Relaxed structures: WTiSi3C5

One point defect at a time was put into WTiSi3C5: C vacancy (next to 3 Si and 1 W); C vacancy (next to 1 Si and 3 Ti); Si vacancy (site 3 of 3). The perfect cell has 40 atoms. Its lattice was held, and the atoms relaxed.

A neutral C vacancy (next to 3 Si and 1 W) in WTiSi3C5 (P3m1), 40-atom cell, relaxed in r2SCAN:
{"group": "P3m1", "cell": {"a": 6.258, "c": 13.471}, "sites": [["C", "1a", 0, 0, 0.2458], ["C", "1b", "1/3", "2/3", 0.0484], ["C", "1b", "1/3", "2/3", 0.47], ["C", "1c", "2/3", "1/3", 0.6493], ["C", "3d", 0.0009, 0.5005, 0.2436], ["C", "3d", 0.1635, 0.327, 0.6559], ["C", "3d", 0.3172, 0.1586, 0.0575], ["C", "3d", 0.3333, 0.1667, 0.4652], ["C", "3d", 0.5014, 0.0029, 0.8342], ["Si", "1b", "1/3", "2/3", 0.2039], ["Si", "1b", "1/3", "2/3", 0.612], ["Si", "1c", "2/3", "1/3", 0.789], ["Si", "3d", 0.1657, 0.3314, 0.8011], ["Si", "3d", 0.3307, 0.1653, 0.2021], ["Si", "3d", 0.3321, 0.1661, 0.606], ["Ti", "1a", 0, 0, 0.4038], ["Ti", "3d", 0.0021, 0.5011, 0.4042], ["W", "1a", 0, 0, 0.9646], ["W", "3d", 0.507, 0.014, 0.9893]]}

A neutral C vacancy (next to 3 Si and 1 W) in WTiSi3C5 (P3m1), 40-atom cell, relaxed in PBEsol:
{"group": "P3m1", "cell": {"a": 6.236, "c": 13.45}, "sites": [["C", "1a", 0, 0, 0.2471], ["C", "1b", "1/3", "2/3", 0.0489], ["C", "1b", "1/3", "2/3", 0.4693], ["C", "1c", "2/3", "1/3", 0.6495], ["C", "3d", 0.0009, 0.5004, 0.2438], ["C", "3d", 0.1636, 0.3273, 0.6553], ["C", "3d", 0.3107, 0.1554, 0.0583], ["C", "3d", 0.3339, 0.167, 0.4646], ["C", "3d", 0.5012, 0.0023, 0.8353], ["Si", "1b", "1/3", "2/3", 0.2034], ["Si", "1b", "1/3", "2/3", 0.6109], ["Si", "1c", "2/3", "1/3", 0.7896], ["Si", "3d", 0.1658, 0.3317, 0.7993], ["Si", "3d", 0.3303, 0.1652, 0.2034], ["Si", "3d", 0.3327, 0.1664, 0.6052], ["Ti", "1a", 0, 0, 0.4036], ["Ti", "3d", 0.0024, 0.5012, 0.4032], ["W", "1a", 0, 0, 0.9661], ["W", "3d", 0.5084, 0.0169, 0.9899]]}

A neutral C vacancy (next to 1 Si and 3 Ti) in WTiSi3C5 (P3m1), 40-atom cell, relaxed in r2SCAN:
{"group": "P3m1", "cell": {"a": 6.258, "c": 13.471}, "sites": [["C", "1a", 0, 0, 0.2383], ["C", "1a", 0, 0, 0.837], ["C", "1b", "1/3", "2/3", 0.0731], ["C", "1c", "2/3", "1/3", 0.6478], ["C", "3d", 0.1658, 0.3316, 0.6479], ["C", "3d", 0.3311, 0.1655, 0.4608], ["C", "3d", 0.3502, 0.1751, 0.0576], ["C", "3d", 0.5002, 0.0003, 0.835], ["C", "3d", 0.5025, 0.005, 0.25], ["Si", "1b", "1/3", "2/3", 0.2206], ["Si", "1b", "1/3", "2/3", 0.6007], ["Si", "1c", "2/3", "1/3", 0.7896], ["Si", "3d", 0.1679, 0.3358, 0.7906], ["Si", "3d", 0.3334, 0.1667, 0.6015], ["Si", "3d", 0.3375, 0.1688, 0.205], ["Ti", "1a", 0, 0, 0.3969], ["Ti", "3d", 0.0185, 0.5093, 0.4066], ["W", "1a", 0, 0, 0.99], ["W", "3d", 0.0199, 0.51, 0.9926]]}

A neutral C vacancy (next to 1 Si and 3 Ti) in WTiSi3C5 (P3m1), 40-atom cell, relaxed in PBEsol:
{"group": "P3m1", "cell": {"a": 6.236, "c": 13.45}, "sites": [["C", "1a", 0, 0, 0.239], ["C", "1a", 0, 0, 0.8371], ["C", "1b", "1/3", "2/3", 0.0724], ["C", "1c", "2/3", "1/3", 0.6479], ["C", "3d", 0.166, 0.3321, 0.6474], ["C", "3d", 0.3316, 0.1658, 0.4604], ["C", "3d", 0.3493, 0.1746, 0.0584], ["C", "3d", 0.5001, 0.0003, 0.8353], ["C", "3d", 0.5022, 0.0044, 0.2512], ["Si", "1b", "1/3", "2/3", 0.2193], ["Si", "1b", "1/3", "2/3", 0.5997], ["Si", "1c", "2/3", "1/3", 0.7898], ["Si", "3d", 0.1679, 0.3357, 0.7904], ["Si", "3d", 0.3339, 0.1669, 0.6013], ["Si", "3d", 0.3376, 0.1688, 0.2056], ["Ti", "1a", 0, 0, 0.396], ["Ti", "3d", 0.0171, 0.5085, 0.4066], ["W", "1a", 0, 0, 0.9898], ["W", "3d", 0.0182, 0.5091, 0.992]]}

A neutral Si vacancy (site 3 of 3) in WTiSi3C5 (P3m1), 40-atom cell, relaxed in r2SCAN:
{"group": "P3m1", "cell": {"a": 6.258, "c": 13.471}, "sites": [["C", "1a", 0, 0, 0.6442], ["C", "1b", "1/3", "2/3", 0.2443], ["C", "1b", "1/3", "2/3", 0.835], ["C", "1c", "2/3", "1/3", 0.0583], ["C", "1c", "2/3", "1/3", 0.4633], ["C", "3d", 0.1665, 0.3331, 0.4632], ["C", "3d", 0.1722, 0.3443, 0.0576], ["C", "3d", 0.3331, 0.1666, 0.2423], ["C", "3d", 0.3708, 0.1854, 0.8483], ["C", "3d", 0.5006, 0.0012, 0.6502], ["Si", "1c", "2/3", "1/3", 0.2018], ["Si", "1c", "2/3", "1/3", 0.604], ["Si", "3d", 0.0036, 0.5018, 0.7904], ["Si", "3d", 0.1631, 0.3261, 0.6069], ["Si", "3d", 0.1672, 0.3344, 0.2032], ["Ti", "1b", "1/3", "2/3", 0.4044], ["Ti", "3d", 0.3324, 0.1662, 0.4026], ["W", "1b", "1/3", "2/3", 0.9918], ["W", "3d", 0.33, 0.165, 0.9893]]}

A neutral Si vacancy (site 3 of 3) in WTiSi3C5 (P3m1), 40-atom cell, relaxed in PBEsol:
{"group": "P3m1", "cell": {"a": 6.236, "c": 13.45}, "sites": [["C", "1a", 0, 0, 0.0575], ["C", "1a", 0, 0, 0.4624], ["C", "1b", "1/3", "2/3", 0.6453], ["C", "1c", "2/3", "1/3", 0.2459], ["C", "1c", "2/3", "1/3", 0.8352], ["C", "3d", 0.001, 0.5005, 0.4633], ["C", "3d", 0.1488, 0.2975, 0.8477], ["C", "3d", 0.1666, 0.3332, 0.2426], ["C", "3d", 0.3322, 0.1661, 0.6497], ["C", "3d", 0.5057, 0.0113, 0.0586], ["Si", "1a", 0, 0, 0.2023], ["Si", "1a", 0, 0, 0.6032], ["Si", "3d", 0.0063, 0.5032, 0.6065], ["Si", "3d", 0.3375, 0.1687, 0.79], ["Si", "3d", 0.5008, 0.0016, 0.2043], ["Ti", "1c", "2/3", "1/3", 0.4046], ["Ti", "3d", 0.1672, 0.3345, 0.4018], ["W", "1c", "2/3", "1/3", 0.9915], ["W", "3d", 0.1691, 0.3382, 0.9892]]}
